Relaxed structures: Pt2CoNi2Al5

A uniaxial stress strained Pt2CoNi2Al5 along [010]. Positive strain is tensile. Indices refer to the conventional cell of the ordered crystal (C2/m). The atoms and the rest of the lattice relaxed, so that the only stress is the imposed one.

Pt2CoNi2Al5 (C2/m), relaxed in PBEsol (VASP):
{"group": "C2/m", "cell": {"a": 12.698, "b": 4.108, "c": 5.121, "beta": 107.33}, "sites": [["Al", "2d", 0, 0.5, 0.5], ["Al", "4i", 0.104, 0, 0.8986], ["Al", "4i", 0.2007, 0.5, 0.275], ["Co", "2b", 0, 0.5, 0], ["Ni", "4i", 0.1922, 0.5, 0.7869], ["Pt", "4i", 0.1035, 0, 0.3887]]}

Pt2CoNi2Al5 (C2/m), -1.6% uniaxial strain along [010], relaxed in PBEsol (VASP):
{"group": "C2/m", "cell": {"a": 12.915, "b": 4.042, "c": 5.134, "beta": 108.48}, "sites": [["Al", "2d", 0, 0.5, 0.5], ["Al", "4i", 0.1038, 0, 0.8988], ["Al", "4i", 0.2014, 0.5, 0.2767], ["Co", "2b", 0, 0.5, 0], ["Ni", "4i", 0.1923, 0.5, 0.7891], ["Pt", "4i", 0.1031, 0, 0.3888]]}

Pt2CoNi2Al5 (C2/m), -0.8% uniaxial strain along [010], relaxed in PBEsol (VASP):
{"group": "C2/m", "cell": {"a": 12.798, "b": 4.075, "c": 5.127, "beta": 107.85}, "sites": [["Al", "2d", 0, 0.5, 0.5], ["Al", "4i", 0.1039, 0, 0.8985], ["Al", "4i", 0.2011, 0.5, 0.2756], ["Co", "2b", 0, 0.5, 0], ["Ni", "4i", 0.1922, 0.5, 0.7876], ["Pt", "4i", 0.1034, 0, 0.3886]]}

Pt2CoNi2Al5 (C2/m), +0.8% uniaxial strain along [010], relaxed in PBEsol (VASP):
{"group": "C2/m", "cell": {"a": 12.612, "b": 4.141, "c": 5.114, "beta": 106.9}, "sites": [["Al", "2d", 0, 0.5, 0.5], ["Al", "4i", 0.1041, 0, 0.8989], ["Al", "4i", 0.2003, 0.5, 0.2747], ["Co", "2b", 0, 0.5, 0], ["Ni", "4i", 0.1924, 0.5, 0.7865], ["Pt", "4i", 0.1035, 0, 0.3891]]}

Pt2CoNi2Al5 (C2/m), +1.6% uniaxial strain along [010], relaxed in PBEsol (VASP):
{"group": "C2/m", "cell": {"a": 12.532, "b": 4.174, "c": 5.107, "beta": 106.5}, "sites": [["Al", "2d", 0, 0.5, 0.5], ["Al", "4i", 0.1042, 0, 0.8994], ["Al", "4i", 0.2, 0.5, 0.2745], ["Co", "2b", 0, 0.5, 0], ["Ni", "4i", 0.1926, 0.5, 0.7862], ["Pt", "4i", 0.1035, 0, 0.3897]]}

Pt2CoNi2Al5 (C2/m), +1.6% uniaxial strain along [010], other dimensions held, relaxed in PBEsol (VASP):
{"group": "C2/m", "cell": {"a": 12.697, "b": 4.174, "c": 5.121, "beta": 107.32}, "sites": [["Al", "2d", 0, 0.5, 0.5], ["Al", "4i", 0.1042, 0, 0.8984], ["Al", "4i", 0.2001, 0.5, 0.276], ["Co", "2b", 0, 0.5, 0], ["Ni", "4i", 0.1924, 0.5, 0.7878], ["Pt", "4i", 0.1036, 0, 0.3888]]}
